Relaxed structures: HfTi7Si8

In HfTi7Si8, every Hf atom was replaced by Zr or Ta. Each began in the structure of HfTi7Si8, and the atoms and the lattice relaxed within its symmetry.

HfTi7Si8 (Pmmm), unstable to distortion according to a learned potential, relaxed in LDA (VASP):
{"group": "Pmmm", "cell": {"a": 3.612, "b": 7.579, "c": 8.284}, "sites": [["Hf", "1f", 0.5, 0.5, 0], ["Si", "2m", 0, 0.2411, 0], ["Si", "2n", 0, 0.2493, 0.5], ["Si", "4v", 0.5, 0.2474, 0.2545], ["Ti", "1b", 0.5, 0, 0], ["Ti", "1d", 0.5, 0, 0.5], ["Ti", "1h", 0.5, 0.5, 0.5], ["Ti", "2q", 0, 0, 0.2545], ["Ti", "2r", 0, 0.5, 0.2587]]}

HfTi7Si8 (Pmmm), unstable to distortion according to a learned potential, relaxed in vdW-DF2 (SIESTA):
{"group": "Pmmm", "cell": {"a": 3.715, "b": 7.718, "c": 8.97}, "sites": [["Hf", "1f", 0.5, 0.5, 0], ["Si", "2m", 0, 0.2407, 0], ["Si", "2n", 0, 0.2496, 0.5], ["Si", "4v", 0.5, 0.2481, 0.2559], ["Ti", "1b", 0.5, 0, 0], ["Ti", "1d", 0.5, 0, 0.5], ["Ti", "1h", 0.5, 0.5, 0.5], ["Ti", "2q", 0, 0, 0.2546], ["Ti", "2r", 0, 0.5, 0.2586]]}

ZrTi7Si8 (Pmmm), relaxed in PBEsol (GPAW):
{"group": "Pmmm", "cell": {"a": 3.652, "b": 7.626, "c": 8.381}, "sites": [["Si", "2m", 0, 0.2399, 0], ["Si", "2n", 0, 0.2493, 0.5], ["Si", "4v", 0.5, 0.2469, 0.2555], ["Ti", "1b", 0.5, 0, 0], ["Ti", "1d", 0.5, 0, 0.5], ["Ti", "1h", 0.5, 0.5, 0.5], ["Ti", "2q", 0, 0, 0.2551], ["Ti", "2r", 0, 0.5, 0.2596], ["Zr", "1f", 0.5, 0.5, 0]]}

ZrTi7Si8 (Pmmm), relaxed in LDA (VASP):
{"group": "Pmmm", "cell": {"a": 3.619, "b": 7.59, "c": 8.303}, "sites": [["Si", "2m", 0, 0.2392, 0], ["Si", "2n", 0, 0.2492, 0.5], ["Si", "4v", 0.5, 0.2467, 0.2556], ["Ti", "1b", 0.5, 0, 0], ["Ti", "1d", 0.5, 0, 0.5], ["Ti", "1h", 0.5, 0.5, 0.5], ["Ti", "2q", 0, 0, 0.2556], ["Ti", "2r", 0, 0.5, 0.2603], ["Zr", "1f", 0.5, 0.5, 0]]}

ZrTi7Si8 (Pmmm), relaxed in vdW-DF2 (SIESTA):
{"group": "Pmmm", "cell": {"a": 3.725, "b": 7.738, "c": 8.978}, "sites": [["Si", "2m", 0, 0.2383, 0], ["Si", "2n", 0, 0.2495, 0.5], ["Si", "4v", 0.5, 0.2473, 0.2577], ["Ti", "1b", 0.5, 0, 0], ["Ti", "1d", 0.5, 0, 0.5], ["Ti", "1h", 0.5, 0.5, 0.5], ["Ti", "2q", 0, 0, 0.2558], ["Ti", "2r", 0, 0.5, 0.2604], ["Zr", "1f", 0.5, 0.5, 0]]}

TaTi7Si8 (Pmmm), relaxed in LDA (VASP):
{"group": "Pmmm", "cell": {"a": 3.55, "b": 7.546, "c": 8.363}, "sites": [["Si", "2m", 0, 0.2451, 0], ["Si", "2n", 0, 0.2498, 0.5], ["Si", "4v", 0.5, 0.2492, 0.2534], ["Ta", "1f", 0.5, 0.5, 0], ["Ti", "1b", 0.5, 0, 0], ["Ti", "1d", 0.5, 0, 0.5], ["Ti", "1h", 0.5, 0.5, 0.5], ["Ti", "2q", 0, 0, 0.2519], ["Ti", "2r", 0, 0.5, 0.2532]]}

TaTi7Si8 (Pmmm), relaxed in vdW-DF2 (SIESTA):
{"group": "Pmmm", "cell": {"a": 3.664, "b": 7.654, "c": 9.053}, "sites": [["Si", "2m", 0, 0.2463, 0], ["Si", "2n", 0, 0.2504, 0.5], ["Si", "4v", 0.5, 0.2498, 0.2553], ["Ta", "1f", 0.5, 0.5, 0], ["Ti", "1b", 0.5, 0, 0], ["Ti", "1d", 0.5, 0, 0.5], ["Ti", "1h", 0.5, 0.5, 0.5], ["Ti", "2q", 0, 0, 0.2513], ["Ti", "2r", 0, 0.5, 0.251]]}
